MoCoSi4 (R-3m)

MoCoSi4 was built from RuCoSi4 (R-3m; itself made from CoSi2 by substitution) by replacing Ru by Mo.

PBEsol: plane-wave DFT (VASP), gave the structure
PET-OMat-S: machine-learned potential, relaxed for itself
LAK: meta-GGA DFT (VASP), at the PBEsol geometry

Computing times, on virtual CPUs of a shared server
Method | k-points | One run
PBEsol (VASP) | 11×11×11 | 3.4 min on 1 CPU
LAK (VASP) | 11×11×11 | 12 min on 2 CPUs
PET-OMat-S | n/a | under 1 s on 1 CPU
One run is the wall time to compute the 6-atom cell from scratch, at fixed geometry with those k-points, plus any analysis of its bands, orbitals and charges, which differs between methods.

The density of states is a broadened average over interpolated bands, and can be 20% or more from the value at the Fermi level itself. The properties listed below are for a state with no moment on Co.

The crystal is trigonal (R-3m). Its primitive cell in fractional coordinates:
a, b, c = 3.617, 3.617, 7.688 Å; α, β, γ = 90°, 103.61°, 120°
Si 0.7979 0.399 0.1969
Si 0.2513 0.1257 0.377
Si 0.7487 0.8743 0.623
Si 0.2021 0.601 0.8031
Co 0 0.5 0.5
Mo 0 0 0

At 0 K, PET-OMat-S finds no imaginary vibration in a supercell of 24 atoms.

Property | Method and value
Formation energy (eV/atom) | PBEsol gives −0.325, PET-OMat-S gives −0.240
Volume per atom (Å³) | PBEsol gives 13.97, PET-OMat-S gives 14.32
Bulk modulus (GPa) | PET-OMat-S gives 162
Density of states at E_F (states/eV per atom) | PBEsol gives 0.42, LAK gives 0.32

It has no band gap in PBEsol.